Crystal record: Ba2WVO6 (Fm-3m)

The starting structure is that of Ba2NiWO6 (Fm-3m), with Ni replaced by V.

VASP relaxed the atoms and the lattice in PBE+U, with PBE PAW potentials (O, V_pv, Ba_sv_GW, W_sv), a 520 eV cutoff, Gaussian smearing of 0.05 eV, U = 3.25 eV on V d, U = 6.2 eV on W d and 4×4×3 k-points along the computed cell's own vectors. r2SCAN was run once at that geometry, with no U, from the same starting spins. The spins are collinear and spin–orbit coupling is left out, so no moment has an orbital part. An atom's moment is the part within a sphere round it, so the atoms' moments needn't add up to the cell's. In a test, such moments on V to Ni lay typically 0.2 to 0.4 μB from measured ordered moments. In a test, a search of spin orders like the one below ended with antiparallel spins for three in four known antiferromagnets, and with parallel ones for seven in eight ferromagnets.

Computing times, on virtual CPUs of a shared Intel Xeon server
Method | k-points | Work | Runs | Total CPU time
PBE+U (VASP) | 4×4×3 | 1 cell of 20 atoms, relaxed | 9 | 1.9 h
r2SCAN (VASP) | 4×4×3 | 1 cell of 20 atoms, fixed geometry | 1 | 34 min
A total includes any relaxation, mostly from another method's geometry, and further runs for band edges, spin states, other properties or references, whose cells and meshes can differ.

The PBE+U formation energy is against the pure elements, each relaxed by the same method but with no U on V or W. It includes the fitted corrections of Wang et al. (2021) that the Materials Project uses: −0.687 eV for each O, −1.700 eV for each V and −4.438 eV for each W. In a test on known compounds, such values lay typically 0.05 eV per atom from measured enthalpies, and over 0.18 in one case of ten. It doesn't show whether the crystal is stable against other compounds.

Net spin moment of the 20-atom cell: PBE+U gives 0.00 μB, r2SCAN gives 0.00 μB
Formation energy: PBE+U gives −2.832 eV/atom
Volume: PBE+U gives 13.98 Å³ per atom

In PBE+U the state given has antiparallel spins that cancel, and a gap at the computed k-points. Its spins started with sizes of 3 μB on V. The cell was doubled to hold this order. The crystal was first relaxed from a start with parallel spins, and two other patterns of signs were then tried at that geometry. The lower lay 37 meV per atom of V below the first state, so it was relaxed in its turn and is the one given. The first had parallel spins, with a net moment of 6.00 μB for this cell. An order that wasn't tried may lie lower. The relaxation kept the symmetry of the atoms and their starting spins. Any distortions of under 0.02 Å were then averaged out.

The crystal is cubic (Fm-3m). Its 20-atom cell in POSCAR format:
Ba2WVO6
1.0
0 4.1197 4.1197
0 -4.1197 4.1197
8.2393 0 0
O V Ba W
12 2 4 2
Direct
0.7618 0.7618 0.5
0 0 0.7382
0 0 0.2618
0.2382 0.7618 0.5
0.2382 0.2382 0.5
0.7618 0.2382 0.5
0.2618 0.2618 0
0.5 0.5 0.2382
0.5 0.5 0.7618
0.7382 0.2618 0
0.7382 0.7382 0
0.2618 0.7382 0
0 0 0
0.5 0.5 0.5
0.5 0 0.75
0.5 0 0.25
0 0.5 0.25
0 0.5 0.75
0 0 0.5
0.5 0.5 0

Spin moments in μB, in the same order of atoms:
PBE+U: 0.01 −0.02 −0.02 0.01 0.01 0.01 −0.01 0.02 0.02 −0.01 −0.01 −0.01 2.54 −2.54 0.00 0.00 0.00 0.00 −0.06 0.06
r2SCAN: 0.01 −0.03 −0.03 0.01 0.01 0.01 −0.01 0.03 0.03 −0.01 −0.01 −0.01 2.35 −2.35 0.00 0.00 0.00 0.00 −0.07 0.07